Relaxed structures: CaY3

Films of CaY3 were cut with (0001), (10-10) or (10-11) faces. Each has the bulk's composition, and bare surfaces. Indices refer to the conventional cell of the ordered crystal (P63/mmc). On the hexagonal axes of the simpler crystal in which Ca and Y aren't told apart, (0001) is of the type {0001}, (10-10) is of the type {10-10} and (10-11) is of the type {10-12}. The in-plane lattice was held at the bulk's, and all atoms relaxed.

The (0001) surface of CaY3 (P63/mmc), 11.4 Å film, relaxed in r2SCAN:
16
Lattice="7.4282 0 0 -3.7141 6.433 0 0 0 21.5651" pbc="T T F"
Ca 0 4.289 6.306
Y 1.817 1.049 6.475
Y 5.611 1.049 6.475
Y 3.714 4.335 6.475
Y 0 2.105 9.318
Ca 3.714 2.144 9.302
Y -1.891 5.381 9.318
Y 1.891 5.381 9.318
Y 1.823 1.052 12.247
Y 5.605 1.052 12.247
Y 3.714 4.328 12.247
Ca 0 4.289 12.263
Y 0 2.098 15.09
Y -1.897 5.384 15.09
Y 1.897 5.384 15.09
Ca 3.714 2.144 15.259

The (0001) surface of CaY3 (P63/mmc), 11.4 Å film, relaxed in PBEsol:
16
Lattice="7.2657 0 0 -3.6328 6.2923 0 0 0 21.5651" pbc="T T F"
Ca 0 4.195 6.389
Y 1.786 1.031 6.591
Y 5.48 1.031 6.591
Y 3.633 4.23 6.591
Y 0 2.06 9.35
Ca 3.633 2.097 9.362
Y -1.849 5.262 9.35
Y 1.849 5.262 9.35
Y 1.784 1.03 12.215
Y 5.482 1.03 12.215
Ca 0 4.195 12.203
Y 3.633 4.233 12.215
Y 0 2.062 14.974
Y -1.847 5.261 14.974
Y 1.847 5.261 14.974
Ca 3.633 2.097 15.176

The (10-10) surface of CaY3 (P63/mmc), 12.6 Å film, relaxed in r2SCAN:
16
Lattice="5.8498 0 0 0 7.4282 0 0 0 23.4868" pbc="T T F"
Ca 1.462 0 6.274
Y 1.462 3.714 6.545
Y 4.387 1.945 7.564
Y 4.387 5.484 7.564
Y 1.462 1.879 9.505
Y 1.462 5.549 9.505
Y 4.387 3.714 10.638
Ca 4.387 0 10.682
Y 1.462 0 12.849
Ca 1.462 3.714 12.804
Y 4.387 1.835 13.981
Y 4.387 5.593 13.981
Y 1.462 1.77 15.923
Y 1.462 5.659 15.923
Y 4.387 0 16.942
Ca 4.387 3.714 17.213

The (10-10) surface of CaY3 (P63/mmc), 12.6 Å film, relaxed in PBEsol:
16
Lattice="5.7057 0 0 0 7.2657 0 0 0 23.4868" pbc="T T F"
Ca 1.426 0 6.354
Y 1.426 3.633 6.65
Y 4.279 1.897 7.658
Y 4.279 5.369 7.658
Y 1.426 1.833 9.55
Y 1.426 5.433 9.55
Y 4.279 3.633 10.648
Ca 4.279 0 10.705
Y 1.426 0 12.839
Ca 1.426 3.633 12.782
Y 4.279 1.8 13.937
Y 4.279 5.466 13.937
Y 1.426 1.736 15.829
Y 1.426 5.53 15.829
Y 4.279 0 16.837
Ca 4.279 3.633 17.133

The (10-11) surface of CaY3 (P63/mmc), 8.5 Å film, relaxed in r2SCAN:
16
Lattice="7.4282 0 0 -3.7141 8.695 0 0 0 20.729" pbc="T T F"
Y -1.99 5.088 6.687
Y 1.99 5.088 6.687
Ca 0 2.102 7.601
Y 3.714 2.413 8.014
Ca 0 7.483 8.388
Y 3.714 7.221 8.844
Y -1.82 4.508 10.065
Y 1.82 4.508 10.065
Y 1.82 1.101 10.664
Y 5.608 1.101 10.664
Y 0 7.084 11.885
Ca 3.714 6.822 12.341
Y 3.714 3.196 12.715
Ca 0 3.508 13.128
Y 1.99 0.521 14.042
Y 5.439 0.521 14.042

The (10-11) surface of CaY3 (P63/mmc), 8.5 Å film, relaxed in PBEsol:
16
Lattice="7.2657 0 0 -3.6328 8.494 0 0 0 20.729" pbc="T T F"
Y -1.903 4.953 6.752
Y 1.903 4.953 6.752
Ca 0 2.036 7.653
Y 3.633 2.361 8.112
Ca 0 7.304 8.449
Y 3.633 7.019 8.831
Y -1.743 4.421 10.049
Y 1.743 4.421 10.049
Y 1.743 1.059 10.68
Y 5.523 1.059 10.68
Y 0 6.955 11.898
Ca 3.633 6.67 12.28
Y 3.633 3.118 12.617
Ca 0 3.444 13.076
Y 1.903 0.527 13.977
Y 5.363 0.527 13.977
